Crystal record: BiGaO3 (C2/m)

This crystal was built from LuGaO3 (C2/m; itself made from Ga2O3 by substitution) by replacing Lu by Bi.

Method
Our DFT code relaxed the cell in PBEsol, with our DFT code's soft PAW datasets, plane waves to 420 eV, Gaussian smearing of 0.02 eV. That geometry also served for the hybrid HSE06@PBE (GPAW). A copy was also relaxed with the machine-learned potential MACE-MPA-0.

Computing times, on virtual CPUs of a shared Intel Xeon (Granite Rapids) server
Method | k-points | One run
PBEsol (our DFT code) | 8×4×8 | 98 s on 1 CPU
r2SCAN (our DFT code) | 8×4×8 | 64 s on 1 CPU
HSE06@PBE (GPAW) | 4×3×4 | not given
MACE-MPA-0 | n/a | under 1 s on 1 CPU
One run is the wall time to compute the 10-atom cell from scratch, at fixed geometry with those k-points, plus any analysis of its bands, orbitals and charges, which differs between methods.

The HSE06@PBE k-mesh misses a band edge, which was reached by a step of 0.20 eV along the PBEsol bands. Spin-orbit coupling is left out of the properties listed below, though the crystal holds Bi. In PBEsol, the valence edge lies off the points of symmetry and was only roughly located, which at times puts the hole mass 10% or more off.

Structure
data_BiGaO3
_symmetry_space_group_name_H-M 'C2/m'
_symmetry_Int_Tables_number 12
_cell_length_a 13.768
_cell_length_b 3.343
_cell_length_c 6.283
_cell_angle_alpha 90
_cell_angle_beta 97.05
_cell_angle_gamma 90
loop_
_atom_site_label
_atom_site_fract_x
_atom_site_fract_y
_atom_site_fract_z
O1 0.4529 0 0.2321
O2 0.1946 0 0.6154
O3 0.1595 0 0.1116
Ga1 0.1099 0 0.8259
Bi1 0.641 0 0.3425

Ga has 4 O at 1.84 to 1.90 Å; Bi has 6 O at 2.25 to 2.60 Å.

Properties
Property | Method and value
Band gap (eV) | PBEsol gives 1.92, HSE06@PBE gives 3.07
Formation energy (eV/atom) | PBEsol gives −1.520, MACE-MPA-0 gives −1.661
Volume per atom (Å³) | PBEsol gives 14.35, MACE-MPA-0 gives 14.96
Bulk modulus (GPa) | MACE-MPA-0 gives 100
Harmonic-mean electron mass (m_e) | PBEsol gives 0.553
Harmonic-mean hole mass (m_e) | PBEsol gives 1.84

In PBEsol the gap is nearly direct; the valence edge is mainly O p.

Stability
At 0 K, MACE-MPA-0 finds no imaginary vibration in a supercell of 80 atoms.